HfTiZr8In2 (C2/m)

HfTiZr8In2 was built from ScZr4In (Cmmm) by replacing Sc by Hf, then replacing 50% of the Hf by Ti in an ordered pattern.

We optimised the atoms and lattice with plane-wave r2SCAN in our DFT code, keeping the symmetry. For comparison we relaxed it with the hybrid HSE06 (our DFT code), PBEsol (our DFT code) and the machine-learned potential PET-OMat-S.

Computing times, on virtual CPUs of a shared AMD EPYC server
Method | k-points | One run
r2SCAN (our DFT code) | 6×6×5 | 2.3 min on 1 CPU
PBEsol (our DFT code) | 6×6×5 | 87 s on 1 CPU
TM (VASP) | 6×6×5 | not given
r2SCAN+SOC (our DFT code) | 6×6×5 | 1.7 min on 4 CPUs
HSE06 (our DFT code) | 6×6×5 | 85 s on 8 CPUs
HISS (our DFT code) | 6×6×5 | 80 s on 12 CPUs
PET-OMat-S | n/a | under 1 s on 1 CPU
One run is the wall time to compute the 12-atom cell from scratch, at fixed geometry with those k-points, plus any analysis of its bands, orbitals and charges, which differs between methods.

HSE06 tends to make a metal's bands too wide and its moments too large, so a GGA is often nearer to measurement. The density of states is a broadened average over interpolated bands, and can be 20% or more from the value at the Fermi level itself.

Monoclinic, C2/m (No. 12), with a = 8.871 Å, b = 8.801 Å, c = 7.183 Å, β = 108.0°
Ti 2a (0, 0, 0)
Hf 2b (0, 1/2, 0)
Zr 4i (0.167, 0, 0.675), 4i (0.330, 0, 0.328), 8j (0.082, 0.248, 0.329)
In 4e (1/4, 1/4, 0)

Property | r2SCAN | HSE06 | PBEsol | PET-OMat-S
Formation energy (eV/atom) | −0.139 | −0.103 | −0.136 | −0.115
Volume per atom (Å³) | 22.23 | 22.25 | 21.37 | 22.29
Bulk modulus (GPa) | 98 | n/a | 103 | 87
Density of states within 0.4 eV of E_F (states/eV per atom) | 1.13 | 0.89 | 1.19 | n/a
Shear modulus (GPa) | 40 | n/a | 37 | 29
Debye temperature from elasticity (K) | 277 | n/a | 264 | 235

It has no band gap in r2SCAN, and the states at the Fermi level are mainly Zr d. It has none in HSE06 or HISS either.

At 0 K, PBEsol finds no imaginary vibration at the zone centre.